Relaxed structures: Ga3Al3N5P

In Ga3Al3N5P, every Ga atom was replaced by B or In. Each began in the structure of Ga3Al3N5P, and the atoms and the lattice relaxed within its symmetry.

B3Al3N5P (P3m1), unstable to distortion according to a learned potential, relaxed in r2SCAN (VASP):
{"group": "P3m1", "cell": {"a": 2.775, "c": 17.163}, "sites": [["Al", "1a", 0, 0, 0.6026], ["Al", "1c", "2/3", "1/3", 0.2073], ["Al", "1c", "2/3", "1/3", 0.7557], ["B", "1a", 0, 0, 0.0673], ["B", "1a", 0, 0, 0.3398], ["B", "1c", "2/3", "1/3", 0.4617], ["N", "1a", 0, 0, 0.2506], ["N", "1a", 0, 0, 0.4921], ["N", "1c", "2/3", "1/3", 0.0966], ["N", "1c", "2/3", "1/3", 0.3707], ["N", "1c", "2/3", "1/3", 0.6465], ["P", "1a", 0, 0, 0.9493]]}

B3Al3N5P (P3m1), unstable to distortion according to a learned potential, relaxed in PBEsol (VASP):
{"group": "P3m1", "cell": {"a": 2.767, "c": 16.913}, "sites": [["Al", "1a", 0, 0, 0.6064], ["Al", "1c", "2/3", "1/3", 0.2044], ["Al", "1c", "2/3", "1/3", 0.7631], ["B", "1a", 0, 0, 0.0626], ["B", "1a", 0, 0, 0.34], ["B", "1c", "2/3", "1/3", 0.4635], ["N", "1a", 0, 0, 0.2495], ["N", "1a", 0, 0, 0.4937], ["N", "1c", "2/3", "1/3", 0.0914], ["N", "1c", "2/3", "1/3", 0.3709], ["N", "1c", "2/3", "1/3", 0.6521], ["P", "1a", 0, 0, 0.9424]]}

In3Al3N5P (P3m1), relaxed in r2SCAN (VASP):
{"group": "P3m1", "cell": {"a": 3.439, "c": 16.899}, "sites": [["Al", "1a", 0, 0, 0.6614], ["Al", "1c", "2/3", "1/3", 0.1716], ["Al", "1c", "2/3", "1/3", 0.8039], ["In", "1a", 0, 0, 0.0152], ["In", "1a", 0, 0, 0.3316], ["In", "1c", "2/3", "1/3", 0.5054], ["N", "1a", 0, 0, 0.2017], ["N", "1a", 0, 0, 0.5515], ["N", "1c", "2/3", "1/3", 0.0614], ["N", "1c", "2/3", "1/3", 0.3779], ["N", "1c", "2/3", "1/3", 0.6926], ["P", "1a", 0, 0, 0.8658]]}

In3Al3N5P (P3m1), relaxed in PBEsol (VASP):
{"group": "P3m1", "cell": {"a": 3.431, "c": 16.917}, "sites": [["Al", "1a", 0, 0, 0.6609], ["Al", "1c", "2/3", "1/3", 0.1725], ["Al", "1c", "2/3", "1/3", 0.8034], ["In", "1a", 0, 0, 0.0161], ["In", "1a", 0, 0, 0.3315], ["In", "1c", "2/3", "1/3", 0.5045], ["N", "1a", 0, 0, 0.2021], ["N", "1a", 0, 0, 0.5507], ["N", "1c", "2/3", "1/3", 0.0617], ["N", "1c", "2/3", "1/3", 0.3776], ["N", "1c", "2/3", "1/3", 0.6919], ["P", "1a", 0, 0, 0.867]]}

In3Al3N5P (P3m1), held on the lattice of Ga3Al3N5P, relaxed in r2SCAN (VASP):
{"group": "P3m1", "cell": {"a": 3.249, "c": 16.071}, "sites": [["Al", "1a", 0, 0, 0.6637], ["Al", "1c", "2/3", "1/3", 0.1728], ["Al", "1c", "2/3", "1/3", 0.8032], ["In", "1a", 0, 0, 0.0131], ["In", "1a", 0, 0, 0.3298], ["In", "1c", "2/3", "1/3", 0.5051], ["N", "1a", 0, 0, 0.2005], ["N", "1a", 0, 0, 0.5529], ["N", "1c", "2/3", "1/3", 0.0619], ["N", "1c", "2/3", "1/3", 0.3782], ["N", "1c", "2/3", "1/3", 0.6914], ["P", "1a", 0, 0, 0.8675]]}

In3Al3N5P (P3m1), held on the lattice of Ga3Al3N5P, relaxed in PBEsol (VASP):
{"group": "P3m1", "cell": {"a": 3.241, "c": 16.115}, "sites": [["Al", "1a", 0, 0, 0.6631], ["Al", "1c", "2/3", "1/3", 0.1735], ["Al", "1c", "2/3", "1/3", 0.8027], ["In", "1a", 0, 0, 0.014], ["In", "1a", 0, 0, 0.3294], ["In", "1c", "2/3", "1/3", 0.5041], ["N", "1a", 0, 0, 0.2006], ["N", "1a", 0, 0, 0.5523], ["N", "1c", "2/3", "1/3", 0.0623], ["N", "1c", "2/3", "1/3", 0.3779], ["N", "1c", "2/3", "1/3", 0.691], ["P", "1a", 0, 0, 0.869]]}
